Si2TeO3 (C2)

Si2TeO3 was built from SiS2 (I-42d) by replacing 25% of the S by Te in an ordered pattern, then replacing S by O.

Method
The geometry is from PBE (VASP, 520 eV cutoff) under symmetry constraints. Values from the machine-learned potential MACE-MPA-0 follow a separate relaxation.

Computing times, on virtual CPUs of a shared server
Method | k-points | One run
PBE (VASP) | 6×6×6 | 2 min on 1 CPU
MACE-MPA-0 | n/a | under 1 s on 1 CPU
One run is the wall time to compute the 6-atom cell from scratch, at fixed geometry with those k-points, plus any analysis of its bands, orbitals and charges, which differs between methods.

Spin-orbit coupling is left out of the properties listed below, though the crystal holds Te.

Structure
The crystal is monoclinic (C2). Its primitive cell in JSON:
{"lattice_angstrom": [[2.4603, -2.4914, 3.7398], [2.4603, 2.4914, 3.7398], [-5.9916, 0.0, 0.6945]], "species": ["Si", "Si", "Te", "O", "O", "O"], "fractional": [[0.7641, 0.7181, 0.2246], [0.0319, 0.9859, 0.0254], [0.6436, 0.1064, 0.625], [0.4071, 0.8426, 0.0394], [0.9074, 0.3429, 0.2106], [0.9958, 0.7542, 0.125]]}

Si has 3 O at 1.64 to 1.65 and 1 Te at 2.50 Å.

Properties
Property | PBE | MACE-MPA-0
Band gap (eV) | 2.75 | n/a
Formation energy (eV/atom) | −1.985 | −2.021
Volume per atom (Å³) | 20.03 | 19.03
Bulk modulus (GPa) | n/a | 33
Harmonic-mean electron mass (m_e) | 0.499 | n/a
Harmonic-mean hole mass (m_e) | 1.45 | n/a

In PBE the gap is direct; the valence edge is mainly Te p.

Stability
At 0 K, MACE-MPA-0 finds no imaginary vibration in a supercell of 48 atoms.